Relaxed structures: Ni4AgCuIn2

In Ni4AgCuIn2, a fraction x of the Ni atoms was replaced by Pd. Every composition used one cell of 16 atoms with 8 of these sites, and the atoms and the lattice relaxed.

NiPd3AgCuIn2 (Pm), relaxed in PBEsol:
{"group": "Pm", "cell": {"a": 5.537, "b": 4.501, "c": 5.587, "beta": 119.58}, "sites": [["Ag", "1a", 0.1683, 0, 0.8497], ["Cu", "1b", 0.3086, 0.5, 0.1576], ["In", "1a", 0.6711, 0, 0.3353], ["In", "1b", 0.3408, 0.5, 0.6625], ["Ni", "1b", 0.8389, 0.5, 0.155], ["Pd", "1a", 0.1673, 0, 0.3367], ["Pd", "1a", 0.6745, 0, 0.8502], ["Pd", "1b", 0.8305, 0.5, 0.6532]]}

Pd4AgCuIn2 (Pm), relaxed in PBEsol:
{"group": "Pm", "cell": {"a": 5.535, "b": 4.576, "c": 5.65, "beta": 119.22}, "sites": [["Ag", "1a", 0.678, 0, 0.8508], ["Cu", "1b", 0.8434, 0.5, 0.1549], ["In", "1a", 0.6667, 0, 0.3415], ["In", "1b", 0.3186, 0.5, 0.6542], ["Pd", "1a", 0.162, 0, 0.3357], ["Pd", "1a", 0.1692, 0, 0.8407], ["Pd", "1b", 0.3344, 0.5, 0.1592], ["Pd", "1b", 0.8278, 0.5, 0.6631]]}
